Relaxed structures from a DFT study of B on In's site in InAs (F-43m)

They can include metastable forms and reference structures, such as a clean host or a free molecule. Learned potentials proposed many of the starting structures, and made any amorphous part.

A periodic cell (As27BIn26, charge -3, net moment 1 μB), relaxed in DD-RSH-CAM:
54
Lattice="9.1235 0 -9.1235 0 9.1235 -9.1235 9.1235 9.1235 0" pbc="T T T"
In 12.091 12.08 -18.208
In 15.314 15.309 -18.148
As 10.345 10.385 -17.022
As 17.018 17.039 -17.006
As 13.673 13.674 -16.751
In 12.072 9.156 -15.302
In 9.159 12.088 -15.277
In 18.16 15.306 -15.308
In 15.302 18.122 -15.292
In 15.197 12.196 -15.178
In 12.211 15.181 -15.158
As 10.633 7.606 -13.704
As 7.582 10.644 -13.711
As 13.688 10.607 -13.681
As 10.62 13.677 -13.688
As 16.771 13.681 -13.662
As 13.705 16.748 -13.669
In 12.172 6.118 -12.157
In 9.121 9.149 -12.175
In 12.196 12.198 -12.169
In 15.191 15.18 -12.184
In 15.306 9.166 -12.059
In 18.218 12.088 -12.073
In 6.102 12.174 -12.146
In 9.214 15.31 -12.052
In 12.082 18.115 -12.066
As 4.536 10.644 -10.667
As 10.659 4.574 -10.639
As 7.604 7.605 -10.645
As 13.713 7.612 -10.619
As 10.658 10.653 -10.635
As 7.608 13.728 -10.634
As 13.717 13.683 -10.601
As 17.029 10.394 -10.34
As 10.363 17.041 -10.349
In 15.296 12.086 -9.157
In 12.063 15.308 -9.223
In 9.141 6.1 -9.104
In 6.071 9.148 -9.128
In 12.2 9.154 -9.091
In 9.131 12.197 -9.115
As 7.605 4.575 -7.588
As 4.544 7.604 -7.617
As 10.674 7.609 -7.569
As 7.61 10.652 -7.59
As 13.735 10.657 -7.561
As 10.652 13.734 -7.6
In 3.031 3.055 -6.087
In 6.086 6.118 -6.074
In 9.151 9.154 -6.044
As 4.568 4.578 -4.554
As 7.623 7.612 -4.531
As 10.685 10.652 -4.508
B 9.11 9.116 -0.009

A periodic cell (As27BIn26, charge -1, net moment 1 μB), relaxed in DD-RSH-CAM:
54
Lattice="9.1235 0 -9.1235 0 9.1235 -9.1235 9.1235 9.1235 0" pbc="T T T"
In 15.28 15.283 -18.208
As 10.366 10.389 -17.007
As 16.977 16.991 -16.971
As 13.676 13.671 -16.749
In 12.084 9.144 -15.286
In 18.21 15.286 -15.275
In 15.28 18.194 -15.274
In 15.204 12.187 -15.183
In 12.193 15.196 -15.178
As 10.637 7.613 -13.691
As 7.591 10.643 -13.691
As 13.687 10.617 -13.682
As 10.626 13.67 -13.692
As 16.759 13.677 -13.663
As 13.696 16.741 -13.674
In 12.17 6.109 -12.161
In 9.122 9.14 -12.161
In 12.191 12.187 -12.162
In 15.197 15.194 -12.171
In 15.293 9.147 -12.074
In 9.168 15.282 -12.088
In 12.097 18.192 -12.087
As 4.561 10.641 -10.659
As 10.646 4.576 -10.642
As 7.601 7.606 -10.645
As 13.694 7.614 -10.628
As 10.654 10.652 -10.642
As 7.613 13.699 -10.636
As 13.708 13.679 -10.606
As 17.007 10.391 -10.358
As 10.4 16.993 -10.387
In 12.095 15.289 -9.156
In 6.165 2.963 -9.116
In 9.13 6.103 -9.115
In 6.087 9.14 -9.122
In 12.171 9.14 -9.105
In 9.131 12.172 -9.116
As 7.605 4.576 -7.598
As 4.559 7.613 -7.606
As 10.66 7.601 -7.585
As 13.699 10.646 -7.579
As 7.606 10.652 -7.59
As 10.643 13.706 -7.602
In 9.12 2.965 -6.159
In 3.039 3.059 -6.082
In 6.087 6.108 -6.071
In 9.141 9.14 -6.071
As 4.564 4.578 -4.558
As 7.62 7.613 -4.546
As 10.667 10.646 -4.543
In 0.004 2.963 -2.957
In 6.091 3.059 -3.035
In 2.967 2.963 -0.009
B 9.1 9.084 -0.019
